Relaxed structures: BiSBr

In BiSBr, one Bi atom in 8 was replaced by Hf or Pb. All runs used one cell of 24 atoms, in which the atoms and the lattice relaxed.

Hf substituting for Bi in BiSBr (Pnma), 1 in 8, relaxed in r2SCAN+D3(BJ) (VASP):
24
Lattice="0 -8.0654 0 7.9953 0 0.1796 0.2123 4.0327 10.0795" pbc="T T T"
S 6.703 -4.87 0.642
S 6.703 -1.179 0.642
Bi 1.206 -4.985 1.205
Bi 1.206 -1.064 1.205
Br 3.941 -7.057 1.87
Br 3.864 -3.025 1.945
Br 7.936 1.008 3.304
Br 7.994 -3.025 3.428
Bi 5.229 -5.05 3.786
Bi 5.229 -0.999 3.786
S 2.697 -5.046 4.656
S 2.697 -1.003 4.656
S 5.472 -3.025 5.627
S 5.435 1.008 5.566
Bi 2.988 -3.025 6.313
Bi 2.959 1.008 6.408
Br 8.02 -0.768 7.188
Br 8.02 2.784 7.188
Br 4.665 -0.705 8.509
Br 4.665 2.722 8.509
Hf 6.885 1.008 8.933
Bi 6.98 -3.025 9.112
S 1.553 -3.025 9.519
S 1.437 1.008 9.473

Hf substituting for Bi in BiSBr (Pnma), 1 in 8, relaxed in PBE+D3(BJ) (GPAW):
24
Lattice="0 -8.1217 0 7.9768 0 0.056 0.0663 4.0608 9.6185" pbc="T T T"
S 6.692 -4.871 0.495
S 6.692 -1.22 0.495
Bi 1.237 -5.009 1.167
Bi 1.237 -1.082 1.167
Br 4.005 -7.106 1.674
Br 3.914 -3.046 1.777
Br 7.887 1.015 3.105
Br 7.939 -3.046 3.279
Bi 5.278 -5.081 3.597
Bi 5.278 -1.011 3.597
S 2.681 -5.093 4.312
S 2.681 -0.998 4.312
S 5.361 -3.046 5.426
S 5.349 1.015 5.447
Bi 2.819 -3.046 5.977
Bi 2.784 1.015 6.096
Br 7.89 -5.268 6.63
Br 7.89 -0.823 6.63
Br 4.395 -0.749 8.099
Br 4.395 2.78 8.099
Hf 6.648 1.015 8.248
Bi 6.777 -3.046 8.574
S 1.396 -3.046 9.044
S 1.245 1.015 8.962

Pb substituting for Bi in BiSBr (Pnma), 1 in 8, relaxed in r2SCAN+D3(BJ) (VASP):
24
Lattice="0 -8.1474 0 8.2955 0 -0.0482 -0.0563 4.0737 9.7122" pbc="T T T"
S 6.893 -5.137 0.447
S 6.893 -0.974 0.447
Bi 1.078 -5.078 1.258
Bi 1.078 -1.033 1.258
Br 4.07 -7.129 1.677
Br 4.143 -3.055 1.697
Br 8.179 -3.055 3.12
Br 8.139 1.018 3.147
Bi 5.27 -5.093 3.564
Bi 5.27 -1.017 3.564
S 2.774 -5.113 4.32
S 2.774 -0.998 4.32
S 5.476 -3.055 5.363
S 5.488 1.018 5.416
Bi 2.965 -3.055 6.123
Bi 2.978 1.018 6.152
Br 0.103 -5.073 6.498
Br 0.103 -1.037 6.498
Br 4.133 -1.044 8.023
Br 4.133 3.08 8.023
Pb 7.106 1.018 8.269
Bi 7.133 -3.055 8.358
S 1.32 -3.055 9.193
S 1.369 1.018 9.237
